Relaxed structures: CPb3

In CPb3, a fraction x of the Pb atoms was replaced by Sn. Every composition used one cell of 8 atoms with 6 of these sites, and the atoms and the lattice relaxed.

CPb3 (Pmmn), relaxed in r2SCAN (VASP):
{"group": "Pmmn", "origin": 2, "cell": {"a": 3.658, "b": 8.412, "c": 7.549}, "sites": [["C", "2a", 0.25, 0.25, 0.6894], ["Pb", "2b", 0.25, 0.75, 0.4997], ["Pb", "4e", 0.25, 0.0055, 0.819]]}

CPb3 (Pmmn), relaxed in PBEsol (Quantum ESPRESSO):
{"group": "Pmmn", "origin": 2, "cell": {"a": 3.606, "b": 8.029, "c": 7.714}, "sites": [["C", "2a", 0.25, 0.25, 0.6957], ["Pb", "2b", 0.25, 0.75, 0.4894], ["Pb", "4e", 0.25, 0.5056, 0.8228]]}

CSnPb2 (Pmn21), unstable to distortion according to a learned potential, relaxed in PBEsol (Quantum ESPRESSO):
{"group": "Pmn2_1", "cell": {"a": 3.627, "b": 7.236, "c": 8.319}, "sites": [["C", "2a", 0, 0.6912, 0.0027], ["Pb", "2a", 0, 0.5092, 0.5], ["Pb", "2a", 0, 0.8338, 0.7578], ["Sn", "2a", 0, 0.811, 0.2395]]}

CSn2Pb (Pmn21), unstable to distortion according to a learned potential, relaxed in PBEsol (Quantum ESPRESSO):
{"group": "Pmn2_1", "cell": {"a": 3.507, "b": 7.112, "c": 8.299}, "sites": [["C", "2a", 0, 0.67, 0.997], ["Pb", "2a", 0, 0.8261, 0.2433], ["Sn", "2a", 0, 0.5128, 0.5015], ["Sn", "2a", 0, 0.8002, 0.7582]]}

C2Sn5Pb (Pmm2), relaxed in PBEsol (Quantum ESPRESSO):
{"group": "Pmm2", "cell": {"a": 3.719, "b": 8.304, "c": 6.554}, "sites": [["C", "1a", 0, 0, 0.3318], ["C", "1d", 0.5, 0.5, 0.6861], ["Pb", "1b", 0, 0.5, 0.4682], ["Sn", "1c", 0.5, 0, 0.5247], ["Sn", "2g", 0, 0.2298, 0.1683], ["Sn", "2h", 0.5, 0.2629, 0.8264]]}

CSn3 (Pmmn), relaxed in r2SCAN (VASP):
{"group": "Pmmn", "origin": 2, "cell": {"a": 3.694, "b": 8.308, "c": 6.465}, "sites": [["C", "2a", 0.25, 0.25, 0.666], ["Sn", "2b", 0.25, 0.75, 0.5298], ["Sn", "4e", 0.25, 0.0156, 0.8253]]}

CSn3 (Pmmn), relaxed in PBEsol (Quantum ESPRESSO):
{"group": "Pmmn", "origin": 2, "cell": {"a": 3.653, "b": 8.271, "c": 6.476}, "sites": [["C", "2a", 0.25, 0.25, 0.6677], ["Sn", "2b", 0.25, 0.75, 0.5283], ["Sn", "4e", 0.25, 0.0142, 0.8243]]}
